Crystal record: Y2AuAgSb4 (P-4m2)

Y2AuAgSb4 was modelled from La2AuAgSb4 (P-4m2; itself made from LaAgSb2 by substitution) by replacing La by Y.

Structure relaxed by PBEsol in a DFT program. Relaxed separately: the machine-learned potential PET-OMat-S and r2SCAN.

Computing times, on virtual CPUs of a shared Intel Xeon (Granite Rapids) server
Method | k-points | One run
PBEsol | 9×9×4 | 28 s on 2 CPUs
r2SCAN | 9×9×4 | 52 s on 4 CPUs
PET-OMat-S | n/a | under 1 s on 1 CPU
One run is the wall time to compute the 8-atom cell from scratch, at fixed geometry with those k-points, plus any analysis of its bands, orbitals and charges, which differs between methods.

The density of states is a broadened average over interpolated bands, and can be 20% or more from the value at the Fermi level itself.

Property | PBEsol | PET-OMat-S | r2SCAN
Formation energy (eV/atom) | −0.696 | −0.645 | −0.725
Volume per atom (Å³) | 23.34 | 24.46 | 24.41
Bulk modulus (GPa) | n/a | 67 | n/a
Density of states at E_F (states/eV per atom) | 0.29 | n/a | 0.23

It has no band gap in PBEsol.

At 0 K, PET-OMat-S finds no imaginary vibration in a supercell of 32 atoms.

Tetragonal, P-4m2 (No. 115), with a = 4.302 Å, c = 10.089 Å
Ag 1b (1/2, 1/2, 0)
Sb 2g (1/2, 0, 0.1852), 1d (0, 0, 1/2), 1c (1/2, 1/2, 1/2)
Y 2g (0, 1/2, 0.2582)
Au 1a (0, 0, 0)